Relaxed structures: CdZrF6

In CdZrF6, every Cd atom was replaced by Mn or Zn. Each began in the structure of CdZrF6, and the atoms and the lattice relaxed within its symmetry.

CdZrF6 (R-3), relaxed in PBEsol (GPAW):
{"group": "R-3", "cell": {"a": 5.935, "c": 14.624}, "sites": [["Cd", "3a", 0, 0, 0], ["F", "18f", 0.0167, 0.4829, 0.2457], ["Zr", "3b", 0, 0, 0.5]]}

CdZrF6 (R-3), relaxed in r2SCAN (VASP):
{"group": "R-3", "cell": {"a": 5.623, "c": 14.913}, "sites": [["Cd", "3a", 0, 0, 0], ["F", "18f", 0.0169, 0.6106, 0.2452], ["Zr", "3b", 0, 0, 0.5]]}

CdZrF6 (R-3), relaxed in mBEEF (VASP):
{"group": "R-3", "cell": {"a": 5.82, "c": 14.796}, "sites": [["Cd", "3a", 0, 0, 0], ["F", "18f", 0.0186, 0.4354, 0.2453], ["Zr", "3b", 0, 0, 0.5]]}

CdZrF6 (R-3), relaxed in HSE06 (VASP):
{"group": "R-3", "cell": {"a": 6.003, "c": 14.71}, "sites": [["Cd", "3a", 0, 0, 0], ["F", "18f", 0.018, 0.4964, 0.2455], ["Zr", "3b", 0, 0, 0.5]]}

MnZrF6 (R-3), spin-polarized, relaxed in r2SCAN (VASP):
{"group": "R-3", "cell": {"a": 5.479, "c": 14.419}, "sites": [["F", "18f", 0.0066, 0.403, 0.2479], ["Mn", "3a", 0, 0, 0], ["Zr", "3b", 0, 0, 0.5]]}

MnZrF6 (R-3), spin-polarized, relaxed in mBEEF (VASP):
{"group": "R-3", "cell": {"a": 5.819, "c": 14.277}, "sites": [["F", "18f", 0.0076, 0.4867, 0.2481], ["Mn", "3a", 0, 0, 0], ["Zr", "3b", 0, 0, 0.5]]}

MnZrF6 (R-3), spin-polarized, relaxed in PBEsol+U (SIESTA) (doubtful: it relaxed to a cell whose proportions differ from the given one's by over 8%):
{"group": "R-3", "cell": {"a": 5.27, "c": 14.605}, "sites": [["F", "18f", 0.0077, 0.6341, 0.2473], ["Mn", "3a", 0, 0, 0], ["Zr", "3b", 0, 0, 0.5]]}

ZnZrF6 (R-3), relaxed in PBEsol (GPAW):
{"group": "R-3", "cell": {"a": 5.66, "c": 13.926}, "sites": [["F", "18f", 0.0015, 0.5272, 0.2496], ["Zn", "3a", 0, 0, 0], ["Zr", "3b", 0, 0, 0.5]]}

ZnZrF6 (R-3), relaxed in r2SCAN (VASP):
{"group": "R-3", "cell": {"a": 5.314, "c": 14.109}, "sites": [["F", "18f", 0.0007, 0.3904, 0.7504], ["Zn", "3a", 0, 0, 0], ["Zr", "3b", 0, 0, 0.5]]}

ZnZrF6 (R-3), relaxed in mBEEF (VASP):
{"group": "R-3", "cell": {"a": 5.684, "c": 13.975}, "sites": [["F", "18f", 0.0014, 0.4677, 0.2497], ["Zn", "3a", 0, 0, 0], ["Zr", "3b", 0, 0, 0.5]]}

ZnZrF6 (R-3), relaxed in HSE06 (VASP):
{"group": "R-3", "cell": {"a": 5.702, "c": 14.016}, "sites": [["F", "18f", 0.0022, 0.5248, 0.2494], ["Zn", "3a", 0, 0, 0], ["Zr", "3b", 0, 0, 0.5]]}

ZnZrF6 (R-3m), held on the lattice of CdZrF6, relaxed in PBEsol (GPAW):
{"group": "R-3m", "cell": {"a": 5.938, "c": 14.62}, "sites": [["F", "18h", 0.0086, 0.5043, 0.2477], ["Zn", "3a", 0, 0, 0], ["Zr", "3b", 0, 0, 0.5]]}

ZnZrF6 (R-3m), held on the lattice of CdZrF6, relaxed in r2SCAN (VASP) (doubtful: it relaxed to a cell whose proportions differ from the given one's by over 8%):
{"group": "R-3m", "cell": {"a": 5.471, "c": 15.063}, "sites": [["F", "18h", 0.0034, 0.5017, 0.7517], ["Zn", "3a", 0, 0, 0], ["Zr", "3b", 0, 0, 0.5]]}

ZnZrF6 (R-3m), held on the lattice of CdZrF6, relaxed in mBEEF (VASP):
{"group": "R-3m", "cell": {"a": 5.987, "c": 14.724}, "sites": [["F", "18h", 0.0092, 0.5046, 0.2476], ["Zn", "3a", 0, 0, 0], ["Zr", "3b", 0, 0, 0.5]]}

ZnZrF6 (R-3m), held on the lattice of CdZrF6, relaxed in HSE06 (VASP):
{"group": "R-3m", "cell": {"a": 5.996, "c": 14.715}, "sites": [["F", "18h", 0.0101, 0.505, 0.2474], ["Zn", "3a", 0, 0, 0], ["Zr", "3b", 0, 0, 0.5]]}
